Relaxed structures: Cu2Al2STe3

In Cu2Al2STe3, a fraction x of the Cu atoms was replaced by Ag. Every composition used one cell of 8 atoms with 2 of these sites, and the atoms and the lattice relaxed.

Cu2Al2STe3 (C2), relaxed in r2SCAN (VASP):
{"group": "C2", "cell": {"a": 12.921, "b": 5.85, "c": 5.859, "beta": 116.2}, "sites": [["Al", "4c", 0.1176, 0.4531, 0.3872], ["Cu", "4c", 0.1139, 0.0005, 0.8378], ["S", "2b", 0, 0.2307, 0.5], ["Te", "2a", 0, 0.7269, 0], ["Te", "4c", 0.2496, 0.7223, 0.7599]]}

Cu2Al2STe3 (C2), relaxed in PBEsol (GPAW):
{"group": "C2", "cell": {"a": 12.87, "b": 5.803, "c": 5.824, "beta": 116.15}, "sites": [["Al", "4c", 0.1178, 0.453, 0.3869], ["Cu", "4c", 0.1139, 0.0006, 0.8381], ["S", "2b", 0, 0.2256, 0.5], ["Te", "2a", 0, 0.732, 0], ["Te", "4c", 0.2494, 0.7223, 0.7643]]}

Cu2Al2STe3 (C2), relaxed in LDA (VASP):
{"group": "C2", "cell": {"a": 12.782, "b": 5.751, "c": 5.777, "beta": 116.18}, "sites": [["Al", "4c", 0.1176, 0.4523, 0.3873], ["Cu", "4c", 0.1137, 0.0013, 0.8373], ["S", "2b", 0, 0.2232, 0.5], ["Te", "2a", 0, 0.7337, 0], ["Te", "4c", 0.2494, 0.7227, 0.7656]]}

Cu2Al2STe3 (C2), relaxed in HSE06 (VASP):
{"group": "C2", "cell": {"a": 12.906, "b": 5.891, "c": 5.88, "beta": 116.15}, "sites": [["Al", "4c", 0.1178, 0.4542, 0.387], ["Cu", "4c", 0.1142, 0.0002, 0.8388], ["S", "2b", 0, 0.2357, 0.5], ["Te", "2a", 0, 0.7219, 0], ["Te", "4c", 0.2496, 0.7216, 0.7565]]}

CuAgAl2STe3 (P1), relaxed in PBEsol (GPAW):
8
Lattice="6.4983 -2.9894 0.019 6.4873 2.9652 -0.0107 -2.6124 -0.0218 5.334" pbc="T T T"
Te 6.412 1.285 0.047
Cu 11.085 -0.023 0.865
Te 2.656 1.369 1.356
Al 7.014 -0.294 2.064
S 5.154 -1.555 2.569
Al 3.354 -0.282 3.277
Te 7.831 1.204 4.051
Ag -0.712 -0.034 4.465

CuAgAl2STe3 (P1), relaxed in LDA (VASP):
8
Lattice="6.4593 -2.9586 0.0247 6.4487 2.9355 -0.0052 -2.5922 -0.0221 5.2887" pbc="T T T"
Te 6.375 1.282 0.054
Cu 11.022 -0.02 0.869
Te 2.647 1.358 1.341
Al 6.971 -0.296 2.057
S 5.125 -1.553 2.549
Al 3.34 -0.284 3.252
Te 7.782 1.193 4.034
Ag -0.705 -0.026 4.423

CuAgAl2STe3 (P1), relaxed in HSE06 (VASP):
8
Lattice="6.5018 -3.05 -0.0105 6.4887 3.0205 -0.0381 -2.6368 -0.0192 5.4048" pbc="T T T"
Te 6.415 1.245 0.013
Cu 11.079 -0.025 0.822
Te 2.625 1.39 1.403
Al 7.005 -0.293 2.053
S 5.147 -1.527 2.582
Al 3.345 -0.282 3.295
Te 7.84 1.226 4.014
Ag -0.727 -0.041 4.53

Ag2Al2STe3 (C2), relaxed in r2SCAN (VASP):
{"group": "C2", "cell": {"a": 12.993, "b": 6.276, "c": 6.152, "beta": 116.66}, "sites": [["Ag", "4c", 0.1137, 0.9961, 0.8381], ["Al", "4c", 0.1177, 0.4589, 0.3856], ["S", "2b", 0, 0.2686, 0.5], ["Te", "2a", 0, 0.6953, 0], ["Te", "4c", 0.2487, 0.2177, 0.2669]]}

Ag2Al2STe3 (C2), relaxed in PBEsol (GPAW):
{"group": "C2", "cell": {"a": 13.014, "b": 6.156, "c": 6.075, "beta": 116.34}, "sites": [["Ag", "4c", 0.1138, 0.997, 0.8395], ["Al", "4c", 0.118, 0.458, 0.3858], ["S", "2b", 0, 0.2593, 0.5], ["Te", "2a", 0, 0.7027, 0], ["Te", "4c", 0.2494, 0.2187, 0.2607]]}

Ag2Al2STe3 (C2), relaxed in LDA (SIESTA):
{"group": "C2", "cell": {"a": 12.937, "b": 6.159, "c": 6.011, "beta": 116.59}, "sites": [["Ag", "4c", 0.1088, 0.9923, 0.813], ["Al", "4c", 0.1201, 0.4613, 0.383], ["S", "2b", 0, 0.2711, 0.5], ["Te", "2a", 0, 0.7096, 0], ["Te", "4c", 0.2448, 0.2107, 0.2517]]}
